Crystal record: SnMoSe4 (P-6m2)

This crystal was built from WMoSe4 (P-6m2; itself made from MoSe2 by substitution) by replacing W by Sn.

How was it computed?
We optimised the atoms and lattice with plane-wave PBE+D3(BJ) in VASP, keeping the symmetry. We then ran r2SCAN (GPAW) on the result.

Computing times, on virtual CPUs of a shared server
Method | k-points | One run
PBE+D3(BJ) (VASP) | 13×13×3 | not given
r2SCAN (GPAW) | 13×13×3 | 3 min on 4 CPUs
HSEsol (VASP) | 7×7×2 | not given
One run is the wall time to compute the 6-atom cell from scratch, at fixed geometry with those k-points, plus any analysis of its bands, orbitals and charges, which differs between methods.

The density of states is a broadened average over interpolated bands, and can be 20% or more from the value at the Fermi level itself.

Where are the atoms?
{"space_group": "P-6m2 (No. 187)", "abc_angstrom": [3.511, 3.511, 12.459], "angles": [90, 90, 120], "sites": [["Se", "2h", 0.3333, 0.6667, 0.3565], ["Se", "2i", 0.6667, 0.3333, 0.1284], ["Mo", "1c", 0.3333, 0.6667, 0], ["Sn", "1f", 0.6667, 0.3333, 0.5]]}

What is known of its stability?
At 0 K, PBE+D3(BJ) finds no imaginary vibration at the zone centre.

What does the calculation predict?
Method | Formation energy (eV/atom) | Volume per atom (Å³) | Density of states at E_F (states/eV per atom) | Highest phonon at Γ (cm⁻¹)
PBE+D3(BJ) | −0.289 | 22.17 | 0.30 | 315
r2SCAN | n/a | n/a | 0.23 | n/a

It has no band gap in PBE+D3(BJ), and the states at the Fermi level are mainly Se p. Local-orbital optB88-vdW in the program CP2K disagrees on the volume per atom, giving 24.04 Å³.